Computed properties of Sn2Zn3SSe4 (R3m)

This crystal was derived from Sn2Ge3SSe4 (R3m; itself made from GeSe by substitution) by replacing Ge by Zn.

How was it computed?
Our DFT code relaxed the cell in PBEsol, with our DFT code's soft PAW datasets, plane waves to 420 eV, Gaussian smearing of 0.1 eV.

Computing times, on virtual CPUs of a shared AMD EPYC server
Method | k-points | One run
PBEsol (our DFT code) | 9×9×9 | 2.3 min on 1 CPU
One run is the wall time to compute the 10-atom cell from scratch, at fixed geometry with those k-points, plus any analysis of its bands, orbitals and charges, which differs between methods.

A machine-learned potential finds that this structure, once disturbed, distorts and gains at least 107 meV per atom. The formation energy's elemental references include the S8 molecule.

Where are the atoms?
The crystal is trigonal (R3m). Its primitive cell in extended XYZ format, in Å:
10
Lattice="-1.9385 3.3576 0 1.9385 3.3576 0 -1.9385 -1.1192 -15.9588" pbc="T T T"
S -1.939 3.358 -14.129
Zn -1.939 1.119 -12.916
Zn 0 2.238 -6.273
Zn 0 4.477 -3.335
Se 0 2.238 -11.4
Se 0 4.477 -7.637
Se -1.939 3.358 -4.735
Se 0 2.238 -1.831
Sn -1.939 3.358 -0.004
Sn -1.939 3.358 -9.554

What is known of its stability?
At 0 K, PBEsol finds no imaginary vibration at the zone centre.

What does the calculation predict?
Formation energy (eV/atom): PBEsol gives −0.423
Volume per atom (Å³): PBEsol gives 20.77
Highest TO phonon at Γ (cm⁻¹): PBEsol gives 214

It has no band gap in PBEsol. VdW-DF2 in the program VASP has no result, as its relaxation didn't settle in 14 steps. Local-orbital PBEsol in the program CP2K has no result, as it failed a test of convergence.